Crystal record: InNbO2S2 (P21)

The starting structure is that of HfOS (P2_13), with Hf replaced by equal parts of In and Nb in one ordered arrangement.

PBEsol: plane-wave DFT (VASP), gave the structure
HSE06@PBE: hybrid DFT (GPAW), at the PBEsol geometry

Computing times, on virtual CPUs of a shared server
Method | k-points | One run
PBEsol (VASP) | 4×4×4 | not given
HSE06@PBE (GPAW) | 2×3×3 | 3 min on 4 CPUs
One run is the wall time to compute the 12-atom cell from scratch, at fixed geometry with those k-points, plus any analysis of its bands, orbitals and charges, which differs between methods.

The HSE06@PBE k-mesh misses a band edge, which was reached by a step of 0.11 eV along the PBEsol bands. The formation energy's elemental references include the S8 molecule. In PBEsol, the conduction edge lies off the points of symmetry and was only roughly located, which at times puts the electron mass 10% or more off.

The crystal is monoclinic, P21 (No. 4), with a = 5.748 Å, b = 5.685 Å, c = 5.808 Å, β = 95.7°. Its sites are O 2a (0.620, 0.097, 0.195), 2a (0.047, 0.425, 0.366); S 2a (0.467, 0.062, 0.675), 2a (0.091, 0.936, 0.185); Nb 2a (0.175, 0.686, 0.557); In 2a (0.306, 0.293, 0.031). Nb has 3 O at 1.84 to 1.95 and 4 S at 2.59 to 2.76 Å; In has 3 O at 2.24 to 2.67 and 4 S at 2.55 to 2.69 Å.

Property | Method and value
Band gap (eV) | PBEsol gives 1.51, HSE06@PBE gives 2.79
Formation energy (eV/atom) | PBEsol gives −1.500
Volume per atom (Å³) | PBEsol gives 15.74
Mean static permittivity | PBEsol gives 22.6
Bulk modulus (GPa) | PBEsol gives 72
Harmonic-mean electron mass (m_e) | PBEsol gives 0.825
Harmonic-mean hole mass (m_e) | PBEsol gives 1.51

In PBEsol the gap is indirect; the valence edge is mainly S p and O p; the conduction edge is mainly Nb d and In s. The machine-learned potential SevenNet-0 has no result, as it relaxes the parent to another structure.

At 0 K, PBEsol finds no imaginary vibration at the zone centre.